Relaxed structures: Ti2RhPtGa2

Biaxial strain was applied to Ti2RhPtGa2 in the (0001) plane. Positive strain is tensile. The atoms and the rest of the lattice relaxed, so that the only stress is the imposed one.

Ti2RhPtGa2 (P-6m2), relaxed in BLYP (VASP):
{"group": "P-6m2", "cell": {"a": 4.492, "c": 5.459}, "sites": [["Ga", "1b", 0, 0, 0.5], ["Ga", "1c", "1/3", "2/3", 0], ["Pt", "1d", "1/3", "2/3", 0.5], ["Rh", "1a", 0, 0, 0], ["Ti", "2i", "2/3", "1/3", 0.2421]]}

Ti2RhPtGa2 (P-6m2), relaxed in HSE06 (our DFT code):
{"group": "P-6m2", "cell": {"a": 4.407, "c": 5.262}, "sites": [["Ga", "1b", 0, 0, 0.5], ["Ga", "1c", "1/3", "2/3", 0], ["Pt", "1d", "1/3", "2/3", 0.5], ["Rh", "1a", 0, 0, 0], ["Ti", "2i", "2/3", "1/3", 0.2429]]}

Ti2RhPtGa2 (P-6m2), +0.8% biaxial strain in the (0001) plane, relaxed in r2SCAN (our DFT code):
{"group": "P-6m2", "cell": {"a": 4.423, "c": 5.297}, "sites": [["Ga", "1b", 0, 0, 0.5], ["Ga", "1c", "1/3", "2/3", 0], ["Pt", "1d", "1/3", "2/3", 0.5], ["Rh", "1a", 0, 0, 0], ["Ti", "2i", "2/3", "1/3", 0.2435]]}

Ti2RhPtGa2 (P-6m2), +0.8% biaxial strain in the (0001) plane, relaxed in PBEsol (our DFT code):
{"group": "P-6m2", "cell": {"a": 4.409, "c": 5.229}, "sites": [["Ga", "1b", 0, 0, 0.5], ["Ga", "1c", "1/3", "2/3", 0], ["Pt", "1d", "1/3", "2/3", 0.5], ["Rh", "1a", 0, 0, 0], ["Ti", "2i", "2/3", "1/3", 0.2432]]}

Ti2RhPtGa2 (P-6m2), +0.8% biaxial strain in the (0001) plane, relaxed in BLYP (VASP):
{"group": "P-6m2", "cell": {"a": 4.528, "c": 5.416}, "sites": [["Ga", "1b", 0, 0, 0.5], ["Ga", "1c", "1/3", "2/3", 0], ["Pt", "1d", "1/3", "2/3", 0.5], ["Rh", "1a", 0, 0, 0], ["Ti", "2i", "2/3", "1/3", 0.2421]]}

Ti2RhPtGa2 (P-6m2), +0.8% biaxial strain in the (0001) plane, relaxed in HSE06 (our DFT code):
{"group": "P-6m2", "cell": {"a": 4.442, "c": 5.227}, "sites": [["Ga", "1b", 0, 0, 0.5], ["Ga", "1c", "1/3", "2/3", 0], ["Pt", "1d", "1/3", "2/3", 0.5], ["Rh", "1a", 0, 0, 0], ["Ti", "2i", "2/3", "1/3", 0.243]]}

Ti2RhPtGa2 (P-6m2), +1.6% biaxial strain in the (0001) plane, relaxed in r2SCAN (our DFT code):
{"group": "P-6m2", "cell": {"a": 4.458, "c": 5.255}, "sites": [["Ga", "1b", 0, 0, 0.5], ["Ga", "1c", "1/3", "2/3", 0], ["Pt", "1d", "1/3", "2/3", 0.5], ["Rh", "1a", 0, 0, 0], ["Ti", "2i", "2/3", "1/3", 0.2434]]}

Ti2RhPtGa2 (P-6m2), +1.6% biaxial strain in the (0001) plane, relaxed in PBEsol (our DFT code):
{"group": "P-6m2", "cell": {"a": 4.444, "c": 5.193}, "sites": [["Ga", "1b", 0, 0, 0.5], ["Ga", "1c", "1/3", "2/3", 0], ["Pt", "1d", "1/3", "2/3", 0.5], ["Rh", "1a", 0, 0, 0], ["Ti", "2i", "2/3", "1/3", 0.2431]]}

Ti2RhPtGa2 (P-6m2), +1.6% biaxial strain in the (0001) plane, relaxed in BLYP (VASP):
{"group": "P-6m2", "cell": {"a": 4.564, "c": 5.373}, "sites": [["Ga", "1b", 0, 0, 0.5], ["Ga", "1c", "1/3", "2/3", 0], ["Pt", "1d", "1/3", "2/3", 0.5], ["Rh", "1a", 0, 0, 0], ["Ti", "2i", "2/3", "1/3", 0.242]]}

Ti2RhPtGa2 (P-6m2), +1.6% biaxial strain in the (0001) plane, relaxed in HSE06 (our DFT code):
{"group": "P-6m2", "cell": {"a": 4.477, "c": 5.201}, "sites": [["Ga", "1b", 0, 0, 0.5], ["Ga", "1c", "1/3", "2/3", 0], ["Pt", "1d", "1/3", "2/3", 0.5], ["Rh", "1a", 0, 0, 0], ["Ti", "2i", "2/3", "1/3", 0.2431]]}

Ti2RhPtGa2 (P-6m2), +2.4% biaxial strain in the (0001) plane, relaxed in r2SCAN (our DFT code):
{"group": "P-6m2", "cell": {"a": 4.494, "c": 5.217}, "sites": [["Ga", "1b", 0, 0, 0.5], ["Ga", "1c", "1/3", "2/3", 0], ["Pt", "1d", "1/3", "2/3", 0.5], ["Rh", "1a", 0, 0, 0], ["Ti", "2i", "2/3", "1/3", 0.2433]]}

Ti2RhPtGa2 (P-6m2), +2.4% biaxial strain in the (0001) plane, relaxed in PBEsol (our DFT code):
{"group": "P-6m2", "cell": {"a": 4.479, "c": 5.165}, "sites": [["Ga", "1b", 0, 0, 0.5], ["Ga", "1c", "1/3", "2/3", 0], ["Pt", "1d", "1/3", "2/3", 0.5], ["Rh", "1a", 0, 0, 0], ["Ti", "2i", "2/3", "1/3", 0.2433]]}

Ti2RhPtGa2 (P-6m2), +2.4% biaxial strain in the (0001) plane, relaxed in BLYP (VASP):
{"group": "P-6m2", "cell": {"a": 4.6, "c": 5.333}, "sites": [["Ga", "1b", 0, 0, 0.5], ["Ga", "1c", "1/3", "2/3", 0], ["Pt", "1d", "1/3", "2/3", 0.5], ["Rh", "1a", 0, 0, 0], ["Ti", "2i", "2/3", "1/3", 0.242]]}

Ti2RhPtGa2 (P-6m2), +2.4% biaxial strain in the (0001) plane, relaxed in HSE06 (our DFT code):
{"group": "P-6m2", "cell": {"a": 4.512, "c": 5.179}, "sites": [["Ga", "1b", 0, 0, 0.5], ["Ga", "1c", "1/3", "2/3", 0], ["Pt", "1d", "1/3", "2/3", 0.5], ["Rh", "1a", 0, 0, 0], ["Ti", "2i", "2/3", "1/3", 0.2433]]}

Ti2RhPtGa2 (P-6m2), +2.4% biaxial strain in the (0001) plane, other dimensions held, relaxed in r2SCAN (our DFT code):
{"group": "P-6m2", "cell": {"a": 4.494, "c": 5.336}, "sites": [["Ga", "1b", 0, 0, 0.5], ["Ga", "1c", "1/3", "2/3", 0], ["Pt", "1d", "1/3", "2/3", 0.5], ["Rh", "1a", 0, 0, 0], ["Ti", "2i", "2/3", "1/3", 0.2433]]}

Ti2RhPtGa2 (P-6m2), +2.4% biaxial strain in the (0001) plane, other dimensions held, relaxed in PBEsol (our DFT code):
{"group": "P-6m2", "cell": {"a": 4.479, "c": 5.269}, "sites": [["Ga", "1b", 0, 0, 0.5], ["Ga", "1c", "1/3", "2/3", 0], ["Pt", "1d", "1/3", "2/3", 0.5], ["Rh", "1a", 0, 0, 0], ["Ti", "2i", "2/3", "1/3", 0.243]]}

Ti2RhPtGa2 (P-6m2), +2.4% biaxial strain in the (0001) plane, other dimensions held, relaxed in BLYP (VASP):
{"group": "P-6m2", "cell": {"a": 4.6, "c": 5.459}, "sites": [["Ga", "1b", 0, 0, 0.5], ["Ga", "1c", "1/3", "2/3", 0], ["Pt", "1d", "1/3", "2/3", 0.5], ["Rh", "1a", 0, 0, 0], ["Ti", "2i", "2/3", "1/3", 0.2417]]}

Ti2RhPtGa2 (P-6m2), +2.4% biaxial strain in the (0001) plane, other dimensions held, relaxed in HSE06 (our DFT code):
{"group": "P-6m2", "cell": {"a": 4.512, "c": 5.263}, "sites": [["Ga", "1b", 0, 0, 0.5], ["Ga", "1c", "1/3", "2/3", 0], ["Pt", "1d", "1/3", "2/3", 0.5], ["Rh", "1a", 0, 0, 0], ["Ti", "2i", "2/3", "1/3", 0.2429]]}
